Relaxed structures: MgNi2In

Films of MgNi2In with (10-10) faces were cut to different thicknesses. Each has the bulk's composition, and bare surfaces. Indices refer to the conventional cell of the ordered crystal (P63/mmc). The in-plane lattice was held at the bulk's, and all atoms relaxed.

MgNi2In (P63/mmc), relaxed in PBEsol (our DFT code):
{"group": "P6_3/mmc", "cell": {"a": 4.262, "c": 7.552}, "sites": [["In", "2c", "1/3", "2/3", 0.25], ["Mg", "2a", 0, 0, 0], ["Ni", "4f", "1/3", "2/3", 0.5913]]}

MgNi2In (P63/mmc), relaxed in r2SCAN+rVV10 (our DFT code):
{"group": "P6_3/mmc", "cell": {"a": 4.259, "c": 7.56}, "sites": [["In", "2c", "1/3", "2/3", 0.25], ["Mg", "2a", 0, 0, 0], ["Ni", "4f", "1/3", "2/3", 0.5917]]}

MgNi2In (P63/mmc), relaxed in LDA (SIESTA):
{"group": "P6_3/mmc", "cell": {"a": 4.204, "c": 7.506}, "sites": [["In", "2c", "1/3", "2/3", 0.25], ["Mg", "2a", 0, 0, 0], ["Ni", "4f", "1/3", "2/3", 0.591]]}

The (10-10) surface of MgNi2In (P63/mmc), 3.7 Å film, relaxed in r2SCAN (our DFT code):
8
Lattice="4.2763 0 0 0 7.5828 0 0 0 15.4607" pbc="T T F"
In 0 1.896 6.352
Ni 0 4.527 6.769
Ni 0 6.848 6.769
Mg 2.138 0 7.73
Mg 2.138 3.791 7.73
Ni 0 0.735 8.692
Ni 0 3.056 8.692
In 0 5.687 9.109

The (10-10) surface of MgNi2In (P63/mmc), 3.7 Å film, relaxed in PBEsol (our DFT code):
8
Lattice="4.2621 0 0 0 7.5518 0 0 0 15.4607" pbc="T T F"
In 0 1.888 6.36
Ni 0 4.506 6.765
Ni 0 6.822 6.765
Mg 2.131 0 7.73
Mg 2.131 3.776 7.73
Ni 0 0.73 8.696
Ni 0 3.046 8.696
In 0 5.664 9.101

The (10-10) surface of MgNi2In (P63/mmc), 3.7 Å film, relaxed in r2SCAN+rVV10 (our DFT code):
8
Lattice="4.259 0 0 0 7.5594 0 0 0 15.4607" pbc="T T F"
In 0 1.89 6.358
Ni 0 4.512 6.765
Ni 0 6.827 6.765
Mg 2.13 0 7.73
Mg 2.13 3.78 7.73
Ni 0 0.732 8.695
Ni 0 3.048 8.695
In 0 5.67 9.103

The (10-10) surface of MgNi2In (P63/mmc), 3.7 Å film, relaxed in LDA (SIESTA):
8
Lattice="4.2042 0 0 0 7.5058 0 0 0 15.4607" pbc="T T F"
In 0 1.876 6.326
Ni 0 4.493 6.81
Ni 0 6.765 6.81
Mg 2.102 0 7.73
Mg 2.102 3.753 7.73
Ni 0 0.74 8.651
Ni 0 3.012 8.651
In 0 5.629 9.135

The (10-10) surface of MgNi2In (P63/mmc), 7.4 Å film, relaxed in r2SCAN (our DFT code):
16
Lattice="4.2763 0 0 0 7.5828 0 0 0 19.1518" pbc="T T F"
In 0 1.896 6.532
Ni 0 4.525 6.729
Ni 0 6.849 6.729
Mg 2.138 3.989 7.686
Mg 2.138 7.386 7.686
Ni 0 0.675 8.88
Ni 0 3.117 8.88
In 0 5.687 9.164
In 2.138 1.896 9.988
Ni 2.138 4.466 10.272
Ni 2.138 6.908 10.272
Mg 0 0.197 11.465
Mg 0 3.594 11.465
Ni 2.138 0.734 12.422
Ni 2.138 3.058 12.422
In 2.138 5.687 12.619

The (10-10) surface of MgNi2In (P63/mmc), 7.4 Å film, relaxed in PBEsol (our DFT code):
16
Lattice="4.2621 0 0 0 7.5518 0 0 0 19.1518" pbc="T T F"
In 0 1.888 6.555
Ni 0 4.506 6.734
Ni 0 6.822 6.734
Mg 2.131 3.954 7.678
Mg 2.131 7.374 7.678
Ni 0 0.667 8.9
Ni 0 3.109 8.9
In 0 5.664 9.159
In 2.131 1.888 9.993
Ni 2.131 4.443 10.251
Ni 2.131 6.885 10.251
Mg 0 0.178 11.474
Mg 0 3.598 11.474
Ni 2.131 0.73 12.417
Ni 2.131 3.046 12.417
In 2.131 5.664 12.597

The (10-10) surface of MgNi2In (P63/mmc), 7.4 Å film, relaxed in r2SCAN+rVV10 (our DFT code):
16
Lattice="4.259 0 0 0 7.5594 0 0 0 19.1518" pbc="T T F"
In 0 1.89 6.545
Ni 0 4.511 6.731
Ni 0 6.828 6.731
Mg 2.13 3.973 7.687
Mg 2.13 7.367 7.687
Ni 0 0.672 8.888
Ni 0 3.108 8.888
In 0 5.67 9.162
In 2.13 1.89 9.99
Ni 2.13 4.452 10.264
Ni 2.13 6.887 10.264
Mg 0 0.193 11.465
Mg 0 3.587 11.465
Ni 2.13 0.731 12.421
Ni 2.13 3.048 12.421
In 2.13 5.67 12.607

The (10-10) surface of MgNi2In (P63/mmc), 7.4 Å film, relaxed in LDA (SIESTA):
16
Lattice="4.2042 0 0 0 7.5058 0 0 0 19.1518" pbc="T T F"
In 0 1.876 6.594
Ni 0 4.491 6.784
Ni 0 6.767 6.784
Mg 2.102 3.976 7.69
Mg 2.102 7.283 7.69
Ni 0 0.649 8.91
Ni 0 3.104 8.91
In 0 5.629 9.206
In 2.102 1.876 9.946
Ni 2.102 4.402 10.242
Ni 2.102 6.857 10.242
Mg 0 0.223 11.461
Mg 0 3.53 11.461
Ni 2.102 0.738 12.367
Ni 2.102 3.015 12.367
In 2.102 5.629 12.558

The (10-10) surface of MgNi2In (P63/mmc), 11.1 Å film, relaxed in r2SCAN (our DFT code):
24
Lattice="4.2763 0 0 0 7.5828 0 0 0 22.843" pbc="T T F"
In 0 1.896 6.549
Ni 0 4.514 6.685
Ni 0 6.86 6.685
Mg 2.138 3.927 7.674
Mg 2.138 7.447 7.674
Ni 0 0.679 8.92
Ni 0 3.112 8.92
In 0 5.687 9.051
In 2.138 1.896 10.114
Ni 2.138 4.492 10.233
Ni 2.138 6.883 10.233
Mg 0 0 11.421
Mg 0 3.791 11.421
Ni 2.138 0.7 12.61
Ni 2.138 3.091 12.61
In 2.138 5.687 12.729
In 0 1.896 13.792
Ni 0 4.471 13.923
Ni 0 6.904 13.923
Mg 2.138 0.136 15.169
Mg 2.138 3.655 15.169
Ni 0 0.723 16.158
Ni 0 3.069 16.158
In 0 5.687 16.294

The (10-10) surface of MgNi2In (P63/mmc), 11.1 Å film, relaxed in PBEsol (our DFT code):
24
Lattice="4.2621 0 0 0 7.5518 0 0 0 22.843" pbc="T T F"
In 0 1.888 6.567
Ni 0 4.495 6.7
Ni 0 6.833 6.7
Mg 2.131 3.898 7.677
Mg 2.131 7.43 7.677
Ni 0 0.674 8.935
Ni 0 3.102 8.935
In 0 5.664 9.062
In 2.131 1.888 10.127
Ni 2.131 4.467 10.228
Ni 2.131 6.861 10.228
Mg 0 0 11.421
Mg 0 3.776 11.421
Ni 2.131 0.691 12.615
Ni 2.131 3.085 12.615
In 2.131 5.664 12.716
In 0 1.888 13.781
Ni 0 4.45 13.908
Ni 0 6.878 13.908
Mg 2.131 0.122 15.166
Mg 2.131 3.654 15.166
Ni 0 0.719 16.143
Ni 0 3.057 16.143
In 0 5.664 16.276

The (10-10) surface of MgNi2In (P63/mmc), 11.1 Å film, relaxed in r2SCAN+rVV10 (our DFT code):
24
Lattice="4.259 0 0 0 7.5594 0 0 0 22.843" pbc="T T F"
In 0 1.89 6.565
Ni 0 4.501 6.693
Ni 0 6.838 6.693
Mg 2.13 3.913 7.682
Mg 2.13 7.426 7.682
Ni 0 0.677 8.932
Ni 0 3.103 8.932
In 0 5.67 9.058
In 2.13 1.89 10.122
Ni 2.13 4.477 10.233
Ni 2.13 6.862 10.233
Mg 0 0 11.421
Mg 0 3.78 11.421
Ni 2.13 0.697 12.61
Ni 2.13 3.082 12.61
In 2.13 5.67 12.721
In 0 1.89 13.785
Ni 0 4.457 13.911
Ni 0 6.882 13.911
Mg 2.13 0.133 15.161
Mg 2.13 3.646 15.161
Ni 0 0.721 16.15
Ni 0 3.059 16.15
In 0 5.67 16.278

The (10-10) surface of MgNi2In (P63/mmc), 11.1 Å film, relaxed in LDA (SIESTA):
24
Lattice="4.2042 0 0 0 7.5058 0 0 0 22.843" pbc="T T F"
In 0 1.876 6.626
Ni 0 4.48 6.776
Ni 0 6.779 6.776
Mg 2.102 3.916 7.716
Mg 2.102 7.343 7.716
Ni 0 0.665 8.969
Ni 0 3.088 8.969
In 0 5.629 9.118
In 2.102 1.876 10.133
Ni 2.102 4.434 10.248
Ni 2.102 6.824 10.248
Mg 0 0 11.421
Mg 0 3.753 11.421
Ni 2.102 0.681 12.595
Ni 2.102 3.071 12.595
In 2.102 5.629 12.71
In 0 1.876 13.725
Ni 0 4.418 13.874
Ni 0 6.841 13.874
Mg 2.102 0.163 15.127
Mg 2.102 3.59 15.127
Ni 0 0.727 16.067
Ni 0 3.026 16.067
In 0 5.629 16.217
